Relaxed structures: Al3SbAs2

Films of Al3SbAs2 with (11-20) faces were cut to different thicknesses. Each has the bulk's composition, and bare surfaces. Indices refer to the conventional cell of the ordered crystal (P3m1). On the cubic axes of the simpler crystal in which Sb and As aren't told apart, (11-20) is of the type {110}. The in-plane lattice was held at the bulk's, and all atoms relaxed.

The (11-20) surface of Al3SbAs2 (P3m1), 4.2 Å film, relaxed in PBE (VASP):
12
Lattice="10.2338 0 0 0 7.2242 0 0 0 15.0851" pbc="T T F"
Sb 7.811 3.408 6.044
As 4.369 0.971 6.361
As 1.03 5.869 6.369
Al 6.608 1.365 7.3
Al 10.174 3.845 7.256
Al 3.267 6.215 7.321
Al 10.174 0.233 7.829
Al 3.267 2.603 7.764
Al 6.608 4.977 7.785
As 1.03 2.256 8.716
As 4.369 4.583 8.724
Sb 7.811 7.02 9.041

The (11-20) surface of Al3SbAs2 (P3m1), 6.3 Å film, relaxed in PBE (VASP):
18
Lattice="10.2338 0 0 0 7.2242 0 0 0 17.1703" pbc="T T F"
Sb 7.663 3.682 6.081
As 4.164 1.202 6.359
As 0.938 6.012 6.352
Al 6.56 1.391 6.858
Al 10.204 3.823 6.953
Al 3.292 6.214 7
As 1.001 2.243 8.585
Al 3.527 2.203 8.585
Al 6.883 4.506 8.585
As 4.36 4.611 8.585
Al 0.311 7.007 8.585
Sb 7.825 7.025 8.585
Al 10.204 3.823 10.217
Al 3.292 6.214 10.171
Al 6.56 1.391 10.313
As 4.164 1.202 10.811
As 0.938 6.012 10.818
Sb 7.663 3.682 11.089

The (11-20) surface of Al3SbAs2 (P3m1), 8.3 Å film, relaxed in PBE (VASP):
24
Lattice="10.2338 0 0 0 7.2242 0 0 0 19.2554" pbc="T T F"
Sb 7.69 3.662 5.975
As 4.164 1.199 6.366
As 0.913 6.028 6.383
Al 6.539 1.465 6.935
Al 10.152 3.875 7.078
Al 3.232 6.268 7.131
Al 6.801 4.621 8.346
Al 3.503 2.281 8.501
Al 0.223 7.107 8.509
As 0.994 2.295 8.647
Sb 7.761 7.094 8.65
As 4.312 4.673 8.651
As 4.312 1.061 10.604
Sb 7.761 3.482 10.606
As 0.994 5.907 10.608
Al 0.223 3.495 10.746
Al 3.503 5.893 10.754
Al 6.801 1.009 10.909
Al 3.232 2.656 12.124
Al 10.152 0.263 12.178
Al 6.539 5.077 12.32
As 0.913 2.415 12.872
As 4.164 4.811 12.89
Sb 7.69 0.05 13.28
